Relaxed structures: Y3Sc2In2N7

One point defect at a time was put into Y3Sc2In2N7: In-on-Sc antisite (site 1 of 2); Y-on-Sc antisite (site 2 of 2); H interstitial. The perfect cell has 42 atoms. Its lattice was held, and the atoms relaxed.

Y3Sc2In2N7 (R3m), relaxed in r2SCAN:
{"group": "R3m", "cell": {"a": 3.356, "c": 56.45}, "sites": [["In", "3a", 0, 0, 0.4296], ["In", "3a", 0, 0, 0.571], ["N", "3a", 0, 0, 0.0727], ["N", "3a", 0, 0, 0.2142], ["N", "3a", 0, 0, 0.3564], ["N", "3a", 0, 0, 0.4978], ["N", "3a", 0, 0, 0.6445], ["N", "3a", 0, 0, 0.7869], ["N", "3a", 0, 0, 0.9281], ["Sc", "3a", 0, 0, 0.0003], ["Sc", "3a", 0, 0, 0.1416], ["Y", "3a", 0, 0, 0.2856], ["Y", "3a", 0, 0, 0.7149], ["Y", "3a", 0, 0, 0.8563]]}

Y3Sc2In2N7 (R3m), relaxed in PBEsol:
{"group": "R3m", "cell": {"a": 3.34, "c": 55.997}, "sites": [["In", "3a", 0, 0, 0.4296], ["In", "3a", 0, 0, 0.571], ["N", "3a", 0, 0, 0.0726], ["N", "3a", 0, 0, 0.214], ["N", "3a", 0, 0, 0.3564], ["N", "3a", 0, 0, 0.4978], ["N", "3a", 0, 0, 0.6446], ["N", "3a", 0, 0, 0.7871], ["N", "3a", 0, 0, 0.9283], ["Sc", "3a", 0, 0, 0.0003], ["Sc", "3a", 0, 0, 0.1416], ["Y", "3a", 0, 0, 0.2856], ["Y", "3a", 0, 0, 0.7149], ["Y", "3a", 0, 0, 0.8563]]}

Y3Sc2In2N7 (R3m), relaxed in r2SCAN+D3(BJ):
{"group": "R3m", "cell": {"a": 3.344, "c": 56.239}, "sites": [["In", "3a", 0, 0, 0.429], ["In", "3a", 0, 0, 0.5704], ["N", "3a", 0, 0, 0.0719], ["N", "3a", 0, 0, 0.2131], ["N", "3a", 0, 0, 0.3555], ["N", "3a", 0, 0, 0.5022], ["N", "3a", 0, 0, 0.6436], ["N", "3a", 0, 0, 0.7858], ["N", "3a", 0, 0, 0.9272], ["Sc", "3a", 0, 0, 0.8584], ["Sc", "3a", 0, 0, 0.9997], ["Y", "3a", 0, 0, 0.1437], ["Y", "3a", 0, 0, 0.2851], ["Y", "3a", 0, 0, 0.7144]]}

A neutral In-on-Sc antisite (site 1 of 2) in Y3Sc2In2N7 (R3m), 42-atom cell, relaxed in r2SCAN:
42
Lattice="-5.0343 -2.9066 0 0 -5.8131 0 1.6781 0.9689 18.8168" pbc="T T T"
N -3.3 -3.908 1.28
N 0 -3.81 1.28
N -1.735 -1.002 1.28
Y -1.678 -4.844 2.698
Y -3.356 -1.938 2.698
Y 0 -1.938 2.698
N -3.356 -5.813 4.066
N -1.678 -2.907 4.066
N 0 0 4.052
In -3.354 -3.876 5.405
In 0 -3.873 5.405
In -1.68 -0.97 5.405
N -1.677 -4.845 6.731
N -3.357 -1.938 6.731
N 0 -1.936 6.731
Y -3.356 -5.813 8.112
Y -1.678 -2.907 8.112
Y 0 0 8.111
N -3.356 -3.876 9.531
N -0.001 -3.875 9.531
N -1.678 -0.969 9.531
Sc -1.678 -4.844 10.822
Sc -3.356 -1.938 10.824
Sc 0 -1.938 10.822
N -3.356 -5.815 12.027
N -1.68 -2.906 12.027
N 0.001 0.001 12.027
In -3.356 -3.877 13.379
In -0.002 -3.874 13.379
In -1.676 -0.968 13.379
N -1.678 -4.844 14.701
N -3.356 -1.938 14.714
N 0 -1.938 14.701
Y -3.356 -5.813 16.087
Y -1.678 -2.906 16.087
Y 0 0 16.087
N -3.356 -3.939 17.486
N -0.055 -3.844 17.486
N -1.623 -0.937 17.486
Sc -1.678 -4.844 18.801
In -3.356 -1.938 18.799
Sc 0 -1.938 18.801

A neutral In-on-Sc antisite (site 1 of 2) in Y3Sc2In2N7 (R3m), 42-atom cell, relaxed in PBEsol:
42
Lattice="-5.0095 -2.8922 0 0 -5.7844 0 1.6698 0.9641 18.6658" pbc="T T T"
N -3.275 -3.894 1.272
N 0 -3.782 1.272
N -1.734 -1.001 1.272
Y -1.67 -4.821 2.677
Y -3.34 -1.928 2.677
Y 0 -1.928 2.677
N -3.34 -5.785 4.026
N -1.67 -2.892 4.026
N 0 0 4.009
In -3.337 -3.858 5.363
In 0 -3.854 5.363
In -1.672 -0.965 5.363
N -1.668 -4.821 6.686
N -3.341 -1.929 6.686
N 0 -1.927 6.686
Y -3.34 -5.785 8.048
Y -1.67 -2.892 8.048
Y 0 0 8.047
N -3.339 -3.857 9.455
N -0.001 -3.855 9.455
N -1.67 -0.964 9.455
Sc -1.67 -4.82 10.736
Sc -3.34 -1.928 10.738
Sc 0 -1.928 10.736
N -3.34 -5.786 11.919
N -1.671 -2.891 11.919
N 0.001 0.001 11.919
In -3.34 -3.859 13.271
In -0.002 -3.855 13.271
In -1.668 -0.963 13.271
N -1.67 -4.82 14.59
N -3.34 -1.928 14.604
N 0 -1.928 14.59
Y -3.34 -5.785 15.959
Y -1.67 -2.892 15.959
Y 0.001 0 15.959
N -3.339 -3.928 17.343
N -0.062 -3.82 17.343
N -1.608 -0.928 17.343
In -3.34 -1.928 18.649
Sc -1.67 -4.82 18.65
Sc 0 -1.928 18.65

A neutral In-on-Sc antisite (site 1 of 2) in Y3Sc2In2N7 (R3m), 42-atom cell, relaxed in r2SCAN+D3(BJ):
42
Lattice="-5.0165 -2.8963 0 0 -5.7925 0 1.6722 0.9654 18.7464" pbc="T T T"
N -3.288 -3.894 1.274
N 0 -3.797 1.274
N -1.728 -0.998 1.274
Y -1.672 -4.827 2.688
Y -3.345 -1.931 2.688
Y 0 -1.931 2.688
N 0 0 4.039
N -3.344 -5.793 4.052
N -1.672 -2.896 4.052
In -3.343 -3.863 5.385
In 0 -3.86 5.385
In -1.674 -0.966 5.385
N -1.671 -4.828 6.706
N -3.345 -1.932 6.706
N 0 -1.929 6.706
Y -3.344 -5.793 8.082
Y -1.672 -2.896 8.082
Y 0 0 8.081
N -3.344 -3.862 9.498
N -0.001 -3.861 9.498
N -1.672 -0.965 9.498
Sc -1.672 -4.827 10.783
Sc -3.344 -1.931 10.784
Sc 0 -1.931 10.783
N -3.344 -5.794 11.983
N -1.674 -2.896 11.983
N 0.001 0.001 11.982
In -3.344 -3.864 13.328
In -0.002 -3.861 13.328
In -1.671 -0.964 13.328
N -1.672 -4.827 14.644
N 0 -1.931 14.644
N -3.344 -1.931 14.656
Y -3.344 -5.793 16.026
Y -1.673 -2.896 16.026
Y 0.001 0 16.026
N -3.344 -3.925 17.422
N -0.054 -3.83 17.422
N -1.618 -0.934 17.422
Sc -1.672 -4.827 18.73
In -3.344 -1.931 18.729
Sc 0 -1.931 18.73

A neutral Y-on-Sc antisite (site 2 of 2) in Y3Sc2In2N7 (R3m), 42-atom cell, relaxed in r2SCAN:
42
Lattice="-5.0343 -2.9066 0 0 -5.8131 0 1.6781 0.9689 18.8168" pbc="T T T"
N -3.357 -3.876 1.252
N 0 -3.876 1.252
N -1.678 -0.969 1.252
Y -1.678 -4.844 2.685
Y -3.356 -1.938 2.685
Y 0 -1.938 2.684
N -3.356 -5.813 4.042
N -1.678 -2.907 4.042
N 0 0 4.042
In -3.357 -3.876 5.377
In 0 -3.875 5.377
In -1.678 -0.969 5.377
N -1.678 -4.844 6.698
N -3.356 -1.938 6.698
N 0 -1.938 6.699
Y -3.352 -5.815 8.07
Y 0 -5.809 8.07
Y -1.682 -2.909 8.07
N -1.718 -6.759 9.491
N -3.317 -3.853 9.491
N 0 -3.921 9.491
Sc -1.678 -4.844 10.808
Sc -3.356 -1.938 10.808
Y 0 -1.938 10.858
N -3.294 -5.849 12.075
N 0 -5.741 12.075
N -1.741 -2.943 12.075
In -1.695 -6.772 13.42
In -3.339 -3.866 13.42
In 0 -3.895 13.42
N 0 -1.938 14.712
N -1.678 -4.844 14.755
N -3.356 -1.938 14.755
Y -3.356 -5.813 16.113
Y -1.678 -2.907 16.113
Y 0 0 16.113
N -3.357 -3.876 17.531
N 0 -3.875 17.531
N -1.678 -0.969 17.531
Sc -1.678 -4.844 18.807
Sc -3.356 -1.938 18.807
Sc 0 -1.938 18.806

A neutral Y-on-Sc antisite (site 2 of 2) in Y3Sc2In2N7 (R3m), 42-atom cell, relaxed in PBEsol:
42
Lattice="-5.0095 -2.8922 0 0 -5.7844 0 1.6698 0.9641 18.6658" pbc="T T T"
N -3.34 -3.857 1.239
N 0 -3.857 1.239
N -1.67 -0.964 1.239
Y -1.67 -4.82 2.662
Y -3.34 -1.928 2.662
Y 0 -1.928 2.662
N -3.34 -5.784 4
N -1.67 -2.892 4
N 0 0 4
In -3.34 -3.856 5.333
In 0 -3.856 5.333
In -1.67 -0.964 5.333
N -1.67 -4.82 6.652
N -3.339 -1.928 6.652
N 0 -1.928 6.653
Y -3.337 -5.786 8.005
Y 0 -5.781 8.005
Y -1.673 -2.894 8.005
N -1.708 -6.726 9.415
N 0 -3.901 9.415
N -3.301 -3.834 9.415
Sc -1.67 -4.82 10.72
Sc -3.34 -1.928 10.72
Y 0 -1.928 10.775
N -3.277 -5.821 11.968
N 0 -5.712 11.968
N -1.733 -2.929 11.968
In -1.685 -6.74 13.314
In 0 -3.874 13.314
In -3.324 -3.847 13.314
N -1.67 -4.82 14.646
N -3.34 -1.928 14.646
N 0 -1.928 14.603
Y -3.34 -5.784 15.986
Y -1.67 -2.892 15.986
Y 0 0 15.986
N -3.34 -3.856 17.393
N 0 -3.856 17.393
N -1.669 -0.964 17.393
Sc -1.67 -4.82 18.657
Sc -3.34 -1.928 18.657
Sc 0 -1.928 18.656

A neutral Y-on-Sc antisite (site 2 of 2) in Y3Sc2In2N7 (R3m), 42-atom cell, relaxed in r2SCAN+D3(BJ):
42
Lattice="-5.0165 -2.8963 0 0 -5.7925 0 1.6722 0.9654 18.7464" pbc="T T T"
N -3.345 -3.862 1.246
N 0 -3.862 1.246
N -1.672 -0.965 1.246
Y -1.672 -4.827 2.674
Y -3.344 -1.931 2.674
Y 0 -1.931 2.674
N -3.344 -5.793 4.028
N -1.672 -2.896 4.028
N 0 0 4.028
In -3.345 -3.862 5.357
In 0 -3.861 5.357
In -1.672 -0.966 5.357
N -1.672 -4.827 6.672
N -3.344 -1.931 6.672
N 0 -1.931 6.673
Y -3.341 -5.795 8.039
Y 0 -5.789 8.039
Y -1.676 -2.898 8.039
N -1.712 -6.735 9.457
N 0 -3.908 9.457
N -3.305 -3.839 9.457
Sc -1.672 -4.827 10.769
Sc -3.344 -1.931 10.769
Y 0 -1.931 10.818
N -3.282 -5.829 12.03
N 0 -5.721 12.03
N -1.735 -2.932 12.03
In -1.688 -6.749 13.37
In -3.329 -3.853 13.37
In 0 -3.88 13.37
N -1.672 -4.827 14.698
N -3.344 -1.931 14.698
N 0 -1.931 14.656
Y -3.344 -5.792 16.052
Y -1.672 -2.896 16.052
Y 0 0 16.052
N -3.345 -3.862 17.467
N 0 -3.861 17.467
N -1.672 -0.966 17.467
Sc -1.672 -4.827 18.736
Sc -3.344 -1.931 18.736
Sc 0 -1.931 18.735

A neutral H interstitial in Y3Sc2In2N7 (R3m), 42-atom cell, spin-polarized, relaxed in r2SCAN:
43
Lattice="-5.0343 -2.9066 0 0 -5.8131 0 1.6781 0.9689 18.8168" pbc="T T T"
N -1.682 -6.779 1.284
N -3.351 -3.873 1.285
N 0.001 -3.881 1.284
Y -1.676 -4.843 2.634
Y -3.354 -1.936 2.634
Y 0.003 -1.936 2.68
N -3.394 -5.793 4.111
N -1.642 -2.886 4.107
N -0.002 -0.043 4.111
In -1.826 -6.697 5.372
In 0 -4.046 5.372
In -3.205 -3.788 5.37
H 0.01 -1.932 5.79
N -1.678 -4.845 6.741
N -3.357 -1.938 6.741
N -0.004 -1.94 6.803
Y -3.337 -5.826 8.192
Y -0.002 -5.79 8.192
Y -1.701 -2.92 8.191
N -3.37 -3.883 9.545
N -0.005 -3.869 9.547
N -1.675 -0.977 9.547
Sc -1.67 -4.84 10.884
Sc -3.348 -1.933 10.884
Sc 0.007 -1.934 10.863
N -3.36 -5.818 12.047
N -0.005 -5.814 12.047
N -1.686 -2.911 12.047
In -3.357 -3.876 13.426
In 0 -3.874 13.426
In -1.677 -0.969 13.426
N -1.676 -4.843 14.719
N -3.354 -1.937 14.719
N 0.002 -1.937 14.717
Y -3.358 -5.816 16.125
Y -0.003 -5.814 16.125
Y -1.68 -2.908 16.126
N -3.354 -3.874 17.538
N 0.002 -3.875 17.534
N -1.677 -0.968 17.534
Sc -1.682 -4.843 18.798
Sc -3.357 -1.942 18.798
Sc 0.002 -1.936 18.797

A neutral H interstitial in Y3Sc2In2N7 (R3m), 42-atom cell, spin-polarized, relaxed in PBEsol:
43
Lattice="-5.0095 -2.8922 0 0 -5.7844 0 1.6698 0.9641 18.6658" pbc="T T T"
N -1.674 -6.745 1.271
N -3.335 -3.853 1.272
N 0.001 -3.862 1.271
Y -1.667 -4.819 2.615
Y -3.337 -1.927 2.615
Y 0.003 -1.927 2.655
N -3.379 -5.764 4.066
N -1.633 -2.871 4.063
N -0.002 -0.044 4.066
In -1.818 -6.663 5.331
In 0 -4.028 5.331
In -3.188 -3.768 5.329
H 0.009 -1.923 5.717
N -3.34 -7.712 6.7
N -1.669 -4.821 6.7
N -0.003 -1.93 6.745
Y -3.322 -5.796 8.128
Y -0.001 -5.763 8.128
Y -1.69 -2.904 8.127
N -3.353 -3.864 9.471
N -0.005 -3.85 9.473
N -1.667 -0.972 9.473
Sc -1.661 -4.816 10.797
Sc -3.331 -1.923 10.797
Sc 0.007 -1.924 10.777
N -3.343 -5.789 11.941
N -0.005 -5.785 11.941
N -1.678 -2.897 11.941
In -3.341 -3.857 13.319
In 0 -3.855 13.319
In -1.669 -0.965 13.319
N -1.668 -4.819 14.611
N -3.338 -1.927 14.611
N 0.002 -1.927 14.609
Y -3.342 -5.787 15.998
Y -0.003 -5.785 15.998
Y -1.672 -2.893 15.998
N -3.338 -3.855 17.4
N 0.001 -3.856 17.396
N -1.669 -0.963 17.396
Sc -1.673 -4.819 18.648
Sc -3.341 -1.932 18.648
Sc 0.002 -1.927 18.648

A neutral H interstitial in Y3Sc2In2N7 (R3m), 42-atom cell, spin-polarized, relaxed in r2SCAN+D3(BJ):
43
Lattice="-5.0165 -2.8963 0 0 -5.7925 0 1.6722 0.9654 18.7464" pbc="T T T"
N -1.676 -6.755 1.279
N -3.34 -3.859 1.279
N 0.001 -3.867 1.279
Y -1.67 -4.826 2.626
Y -3.342 -1.93 2.626
Y 0.002 -1.93 2.668
N -3.383 -5.772 4.096
N -1.636 -2.875 4.094
N -0.002 -0.044 4.096
In -1.817 -6.674 5.353
In 0 -4.029 5.353
In -3.197 -3.776 5.352
H 0.007 -1.927 5.758
N -1.672 -4.827 6.718
N -3.344 -1.93 6.718
N -0.002 -1.932 6.77
Y -3.325 -5.805 8.162
Y -0.001 -5.769 8.162
Y -1.694 -2.909 8.16
N -3.357 -3.869 9.511
N -0.005 -3.855 9.513
N -1.669 -0.973 9.513
Sc -1.664 -4.823 10.843
Sc -3.337 -1.926 10.843
Sc 0.007 -1.927 10.823
N -3.347 -5.797 12.002
N -0.005 -5.793 12.002
N -1.679 -2.9 12.002
In -3.346 -3.862 13.375
In 0 -3.861 13.375
In -1.671 -0.966 13.375
N -1.671 -4.826 14.663
N -3.343 -1.93 14.663
N 0.002 -1.93 14.661
Y -3.347 -5.795 16.065
Y -0.003 -5.793 16.065
Y -1.674 -2.897 16.065
N -3.343 -3.861 17.473
N 0.001 -3.861 17.47
N -1.671 -0.964 17.47
Sc -1.676 -4.826 18.728
Sc -3.345 -1.935 18.728
Sc 0.002 -1.93 18.727
